Orthorhombic ZrSiGe2S8 from first principles

This crystal was modelled from ZrTiGe2O8 (Immm; itself made from TiO2 by substitution) by replacing O by S, then replacing Ti by Si.

How was it computed?
VASP relaxed the cell in PBE, with PBE PAW potentials (Si, S, Ge_d, Zr_sv), a 500 eV cutoff, Gaussian smearing of 0.1 eV. A copy was also relaxed with the machine-learned potential MACE-MPA-0.

Computing times, on virtual CPUs of a shared server
Method | k-points | One run
PBE (VASP) | 5×5×5 | 2.9 min on 2 CPUs
MACE-MPA-0 | n/a | under 1 s on 1 CPU
One run is the wall time to compute the 12-atom cell from scratch, at fixed geometry with those k-points, plus any analysis of its bands, orbitals and charges, which differs between methods.

A machine-learned potential finds that this structure, once disturbed, distorts and gains at least 224 meV per atom. The density of states is a broadened average over interpolated bands, and can be 20% or more from the value at the Fermi level itself. The formation energy's elemental references include the S8 molecule.

Where are the atoms?
Orthorhombic, Immm (No. 71), with a = 7.310 Å, b = 8.192 Å, c = 8.217 Å
S 8m (0.271, 0, 0.311), 4h (1/2, 0.190, 0), 4g (0, 0.195, 0)
Si 2d (0, 1/2, 0)
Ge 4e (0.255, 0, 0)
Zr 2c (0, 0, 1/2)

What does the calculation predict?
Property | Method and value
Formation energy (eV/atom) | PBE gives −0.370, MACE-MPA-0 gives −0.376
Volume per atom (Å³) | PBE gives 20.50, MACE-MPA-0 gives 20.69
Density of states within 0.4 eV of E_F (states/eV per atom) | PBE gives 0.28

It has no band gap in PBE, and the states at the Fermi level are mainly S p.

What is known of its stability?
At 0 K, MACE-MPA-0 finds it unstable, with imaginary vibration at the zone centre (down to 218i cm⁻¹).